Crystal record: Ba4MgSn (P4/mmm)

This crystal was built from Ba4MgIn (P4/mmm) by replacing In by Sn.

We optimised the atoms and lattice with plane-wave r2SCAN in our DFT code, keeping the symmetry. We then ran WC+SOC (GPAW) on the result. For comparison we relaxed it with the hybrid HSE06 (our DFT code) and PBEsol (our DFT code).

Computing times, on virtual CPUs of a shared AMD EPYC server
Method | k-points | One run
r2SCAN (our DFT code) | 9×9×3 | 47 s on 1 CPU
r2SCAN (VASP) | 9×9×3 | not given
PBEsol (our DFT code) | 9×9×3 | 32 s on 1 CPU
WC+SOC (GPAW) | 9×9×3 | not given
LAK (VASP) | 9×9×3 | not given
SCAN+rVV10 (VASP) | 9×9×3 | not given
HISS (our DFT code) | 7×7×3 | 37 s on 6 CPUs
HSE06 (our DFT code) | 7×7×3 | 46 s on 4 CPUs
One run is the wall time to compute the 6-atom cell from scratch, at fixed geometry with those k-points, plus any analysis of its bands, orbitals and charges, which differs between methods.

HSE06 tends to make a metal's bands too wide and its moments too large, so a GGA is often nearer to measurement. The density of states is a broadened average over interpolated bands, and can be 20% or more from the value at the Fermi level itself.

The crystal is tetragonal (P4/mmm). Its primitive cell in POSCAR format:
Ba4MgSn
1.0
4.36 0 0
0 4.36 0
0 0 15.5136
Mg Sn Ba
1 1 4
Direct
0 0 0
0.5 0.5 0.5
0 0 0.3795
0 0 0.6205
0.5 0.5 0.1365
0.5 0.5 0.8635

Formation energy (eV/atom): r2SCAN gives −0.297, HSE06 gives −0.281, PBEsol gives −0.270
Volume per atom (Å³): r2SCAN gives 49.15, HSE06 gives 49.18, PBEsol gives 45.13
Bulk modulus (GPa): HSE06 gives 14, PBEsol gives 14
Density of states at E_F (states/eV per atom): r2SCAN gives 0.72, HSE06 gives 0.57, PBEsol gives 0.80, WC+SOC gives 0.82
Shear modulus (GPa): PBEsol gives 8
Highest phonon at Γ (cm⁻¹): r2SCAN gives 161, HSE06 gives 159, PBEsol gives 164

It has no band gap in r2SCAN. It has none in HISS or HSE06 either. Local-orbital WC in the program SIESTA has no result, as it relaxes the parent to another structure. Local-orbital optB88-vdW in the program CP2K has no result, as it failed a test of convergence.

At 0 K, r2SCAN finds no imaginary vibration at the zone centre.